Relaxed structures: Ag3In2

In Ag3In2, every In atom was replaced by Ga, Sn or Bi. Each began in the structure of Ag3In2, and the atoms and the lattice relaxed within its symmetry.

Ag3In2 (C2/m), unstable to distortion according to a learned potential, relaxed in PBEsol:
{"group": "C2/m", "cell": {"a": 8.379, "b": 5.725, "c": 4.591, "beta": 114.52}, "sites": [["Ag", "2a", 0, 0, 0], ["Ag", "4h", 0, 0.2643, 0.5], ["In", "4i", 0.1919, 0.5, 0.165]]}

Ag3In2 (C2/m), unstable to distortion according to a learned potential, relaxed in HSE06:
{"group": "C2/m", "cell": {"a": 8.343, "b": 5.837, "c": 4.704, "beta": 113.62}, "sites": [["Ag", "2a", 0, 0, 0], ["Ag", "4h", 0, 0.2646, 0.5], ["In", "4i", 0.1911, 0.5, 0.1578]]}

Ag3In2 (C2/m), unstable to distortion according to a learned potential, relaxed in HSE12s:
{"group": "C2/m", "cell": {"a": 8.344, "b": 5.849, "c": 4.721, "beta": 113.63}, "sites": [["Ag", "2a", 0, 0, 0], ["Ag", "4h", 0, 0.2645, 0.5], ["In", "4i", 0.191, 0.5, 0.1556]]}

Ag3Ga2 (C2/m), unstable to distortion according to a learned potential, relaxed in r2SCAN:
{"group": "C2/m", "cell": {"a": 7.353, "b": 5.696, "c": 4.708, "beta": 113.71}, "sites": [["Ag", "2a", 0, 0, 0], ["Ag", "4h", 0, 0.2629, 0.5], ["Ga", "4i", 0.1832, 0.5, 0.1349]]}

Ag3Ga2 (C2/m), unstable to distortion according to a learned potential, relaxed in PBEsol:
{"group": "C2/m", "cell": {"a": 7.303, "b": 5.653, "c": 4.637, "beta": 113.66}, "sites": [["Ag", "2a", 0, 0, 0], ["Ag", "4h", 0, 0.2639, 0.5], ["Ga", "4i", 0.1848, 0.5, 0.1436]]}

Ag3Ga2 (C2/m), unstable to distortion according to a learned potential, relaxed in HSE06:
{"group": "C2/m", "cell": {"a": 7.446, "b": 5.697, "c": 4.764, "beta": 114.44}, "sites": [["Ag", "2a", 0, 0, 0], ["Ag", "4h", 0, 0.262, 0.5], ["Ga", "4i", 0.183, 0.5, 0.1225]]}

Ag3Ga2 (C2/m), unstable to distortion according to a learned potential, relaxed in HSE12s:
{"group": "C2/m", "cell": {"a": 7.467, "b": 5.698, "c": 4.787, "beta": 114.51}, "sites": [["Ag", "2a", 0, 0, 0], ["Ag", "4h", 0, 0.2615, 0.5], ["Ga", "4i", 0.1828, 0.5, 0.1198]]}

Ag3Sn2 (C2/m), unstable to distortion according to a learned potential, relaxed in PBEsol:
{"group": "C2/m", "cell": {"a": 9.345, "b": 5.574, "c": 4.562, "beta": 118.11}, "sites": [["Ag", "2a", 0, 0, 0], ["Ag", "4h", 0, 0.2617, 0.5], ["Sn", "4i", 0.1928, 0.5, 0.1865]]}

Ag3Sn2 (C2/m), unstable to distortion according to a learned potential, relaxed in HSE06:
{"group": "C2/m", "cell": {"a": 9.413, "b": 5.676, "c": 4.652, "beta": 118.3}, "sites": [["Ag", "2a", 0, 0, 0], ["Ag", "4h", 0, 0.2618, 0.5], ["Sn", "4i", 0.1917, 0.5, 0.1776]]}

Ag3Sn2 (C2/m), unstable to distortion according to a learned potential, relaxed in HSE12s:
{"group": "C2/m", "cell": {"a": 9.348, "b": 5.687, "c": 4.676, "beta": 117.68}, "sites": [["Ag", "2a", 0, 0, 0], ["Ag", "4h", 0, 0.2615, 0.5], ["Sn", "4i", 0.191, 0.5, 0.1705]]}

Ag3Bi2 (C2/m), relaxed in PBEsol:
{"group": "C2/m", "cell": {"a": 9.814, "b": 5.644, "c": 4.57, "beta": 117.0}, "sites": [["Ag", "2a", 0, 0, 0], ["Ag", "4h", 0, 0.2617, 0.5], ["Bi", "4i", 0.1963, 0.5, 0.1937]]}

Ag3Bi2 (C2/m), relaxed in HSE06:
{"group": "C2/m", "cell": {"a": 9.89, "b": 5.803, "c": 4.623, "beta": 117.58}, "sites": [["Ag", "2a", 0, 0, 0], ["Ag", "4h", 0, 0.2638, 0.5], ["Bi", "4i", 0.1958, 0.5, 0.1882]]}

Ag3Bi2 (C2/m), relaxed in HSE12s:
{"group": "C2/m", "cell": {"a": 9.882, "b": 5.825, "c": 4.633, "beta": 117.68}, "sites": [["Ag", "2a", 0, 0, 0], ["Ag", "4h", 0, 0.2641, 0.5], ["Bi", "4i", 0.1957, 0.5, 0.1906]]}

Ag3Bi2 (C2/m), held on the lattice of Ag3In2, relaxed in r2SCAN:
{"group": "C2/m", "cell": {"a": 8.398, "b": 5.79, "c": 4.659, "beta": 114.15}, "sites": [["Ag", "2a", 0, 0, 0], ["Ag", "4h", 0, 0.27, 0.5], ["Bi", "4i", 0.2001, 0.5, 0.1766]]}

Ag3Bi2 (C2/m), held on the lattice of Ag3In2, relaxed in PBEsol:
{"group": "C2/m", "cell": {"a": 8.38, "b": 5.725, "c": 4.591, "beta": 114.52}, "sites": [["Ag", "2a", 0, 0, 0], ["Ag", "4h", 0, 0.2699, 0.5], ["Bi", "4i", 0.1999, 0.5, 0.1776]]}

Ag3Bi2 (C2/m), held on the lattice of Ag3In2, relaxed in HSE06:
{"group": "C2/m", "cell": {"a": 8.342, "b": 5.837, "c": 4.704, "beta": 113.61}, "sites": [["Ag", "2a", 0, 0, 0], ["Ag", "4h", 0, 0.2703, 0.5], ["Bi", "4i", 0.1995, 0.5, 0.1724]]}

Ag3Bi2 (C2/m), held on the lattice of Ag3In2, relaxed in HSE12s:
{"group": "C2/m", "cell": {"a": 8.343, "b": 5.85, "c": 4.72, "beta": 113.61}, "sites": [["Ag", "2a", 0, 0, 0], ["Ag", "4h", 0, 0.2704, 0.5], ["Bi", "4i", 0.1995, 0.5, 0.1722]]}
